Hf4S2Se3Te3 (P3m1)

Hf4S2Se3Te3 was built from Mo4S2Se3Te3 (P3m1; itself made from MoSe2 by substitution) by replacing Mo by Ti, then replacing Ti by Hf.

Method
We optimised the atoms and lattice with plane-wave r2SCAN+rVV10, keeping the symmetry. For comparison we relaxed it with rVV10.

Computing times, on virtual CPUs of a shared Intel Xeon (Granite Rapids) server
Method | k-points | One run
r2SCAN+rVV10 | 10×10×1 | 2.3 min on 4 CPUs
rVV10 | 10×10×1 | 1.8 min on 2 CPUs
r2SCAN | 10×10×1 | 2.1 min on 1 CPU
One run is the wall time to compute the 12-atom cell from scratch, at fixed geometry with those k-points, plus any analysis of its bands, orbitals and charges, which differs between methods.

Spin-orbit coupling is left out of the properties listed below, though the crystal holds Te. The formation energy's elemental references include the S8 molecule.

Properties
Method | Band gap (eV) | Formation energy (eV/atom) | Volume per atom (Å³)
r2SCAN+rVV10 | 0.05 | −1.213 | 26.55
rVV10 | 0.00 | −1.005 | 27.01

Structure
The crystal is trigonal, P3m1 (No. 156), with a = 3.707 Å, c = 26.776 Å. Its sites are S 1c (2/3, 1/3, 0.5588), 1c (2/3, 1/3, 0.1870); Se 1b (1/3, 2/3, 0.9489), 1c (2/3, 1/3, 0.0689), 1b (1/3, 2/3, 0.3039); Hf 1b (1/3, 2/3, 0.6106), 1c (2/3, 1/3, 0.8900), 1b (1/3, 2/3, 0.1322), 1c (2/3, 1/3, 0.3628); Te 1b (1/3, 2/3, 0.8173), 1c (2/3, 1/3, 0.6843), 1b (1/3, 2/3, 0.4353).